Relaxed structures: NiSi

The outermost plane of Ni on both faces of a (001) film of NiSi was replaced by Ti, Co or Pt. The film has 12 atoms in its cell. They relaxed, at the in-plane lattice that an earlier step gave it.

A (001) film of NiSi, about 8 Å thick, with Ti for the outermost Ni, relaxed in PBEsol (Quantum ESPRESSO):
12
Lattice="5.1169 0 0 0 3.3525 0 0 0 19.772" pbc="T T F"
Si 5.071 2.514 6.019
Ti 2.454 0.838 6.351
Ni 5.031 0.838 7.563
Si 1.503 2.514 8.034
Si 3.238 0.838 8.892
Ni 4.864 2.514 9.541
Ni 2.305 2.514 10.23
Si 0.679 0.838 10.88
Si 4.061 2.514 11.738
Ni 2.473 0.838 12.209
Ti 5.013 0.838 13.421
Si 2.512 2.514 13.753

A (001) film of NiSi, about 8 Å thick, with Co for the outermost Ni, relaxed in PBEsol (Quantum ESPRESSO):
12
Lattice="5.1169 0 0 0 3.3525 0 0 0 19.772" pbc="T T F"
Si 4.08 2.514 6.574
Co 2.669 0.838 6.869
Ni 0.095 0.838 7.49
Si 1.646 2.514 7.971
Si 3.478 0.838 8.98
Ni 5.076 2.514 9.54
Ni 2.517 2.514 10.232
Si 0.919 0.838 10.792
Si 4.205 2.514 11.801
Ni 2.654 0.838 12.282
Co 0.111 0.838 12.903
Si 1.521 2.514 13.198

A (001) film of NiSi, about 8 Å thick, with Pt for the outermost Ni, relaxed in PBEsol (Quantum ESPRESSO):
12
Lattice="5.1169 0 0 0 3.3525 0 0 0 19.772" pbc="T T F"
Si 4.359 2.514 6.101
Pt 2.627 0.838 6.706
Ni 0.019 0.838 7.451
Si 1.526 2.514 7.998
Si 3.487 0.838 8.993
Ni 5.024 2.514 9.591
Ni 2.466 2.514 10.181
Si 0.929 0.838 10.779
Si 4.085 2.514 11.774
Ni 2.578 0.838 12.321
Pt 0.069 0.838 13.066
Si 1.801 2.514 13.671
